Relaxed structures: ScHfCu

The outermost plane of Cu on both faces of a (100) film of ScHfCu was replaced by Li, Ni or Au. The film has 15 atoms in its cell. They relaxed, at the in-plane lattice that an earlier step gave it.

A (100) film of ScHfCu, about 8 Å thick, relaxed in PBEsol (VASP):
15
Lattice="3.1401 0 0 0 11.3329 0 0 0 19.2706" pbc="T T F"
Cu 0 3.139 6.625
Hf 0 6.596 6.579
Sc 0 10.029 6.574
Cu 1.57 8.347 7.927
Sc 1.57 1.221 7.992
Hf 1.57 4.655 8.151
Cu 0 2.779 9.635
Hf 0 6.807 9.635
Sc 0 10.189 9.635
Hf 1.57 4.655 11.119
Sc 1.57 1.221 11.279
Cu 1.57 8.347 11.344
Cu 0 3.139 12.646
Hf 0 6.596 12.692
Sc 0 10.029 12.696

A (100) film of ScHfCu, about 8 Å thick, with Li for the outermost Cu, spin-polarized, relaxed in PBEsol (VASP):
15
Lattice="3.1401 0 0 0 11.3329 0 0 0 19.138" pbc="T T F"
Li 0 3.289 5.744
Sc 0 10.019 6.494
Hf 0 6.624 6.585
Sc 1.57 1.16 7.945
Cu 1.57 8.406 7.943
Hf 1.57 4.574 8.092
Cu 0 2.695 9.569
Hf 0 6.722 9.569
Sc 0 10.189 9.569
Hf 1.57 4.574 11.046
Sc 1.57 1.16 11.193
Cu 1.57 8.406 11.195
Hf 0 6.624 12.553
Sc 0 10.019 12.644
Li 0 3.289 13.394

A (100) film of ScHfCu, about 8 Å thick, with Ni for the outermost Cu, spin-polarized, relaxed in PBEsol (VASP):
15
Lattice="3.1401 0 0 0 11.3329 0 0 0 19.138" pbc="T T F"
Sc 0 10.001 6.501
Hf 0 6.641 6.553
Ni 0 3.096 6.73
Sc 1.57 1.314 7.843
Cu 1.57 8.392 7.946
Hf 1.57 4.583 8.065
Cu 0 2.74 9.569
Hf 0 6.753 9.569
Sc 0 10.202 9.569
Hf 1.57 4.583 11.073
Cu 1.57 8.392 11.192
Sc 1.57 1.314 11.295
Ni 0 3.096 12.408
Hf 0 6.641 12.585
Sc 0 10.001 12.637

A (100) film of ScHfCu, about 8 Å thick, with Au for the outermost Cu, spin-polarized, relaxed in PBEsol (VASP):
15
Lattice="3.1401 0 0 0 11.3329 0 0 0 19.138" pbc="T T F"
Au 0 2.986 6.511
Hf 0 6.655 6.507
Sc 0 10.085 6.494
Cu 1.57 8.381 7.841
Sc 1.57 1.164 7.975
Hf 1.57 4.696 8.073
Cu 0 2.831 9.569
Hf 0 6.831 9.569
Sc 0 10.15 9.569
Hf 1.57 4.696 11.065
Sc 1.57 1.164 11.163
Cu 1.57 8.381 11.297
Au 0 2.986 12.627
Hf 0 6.655 12.631
Sc 0 10.085 12.644
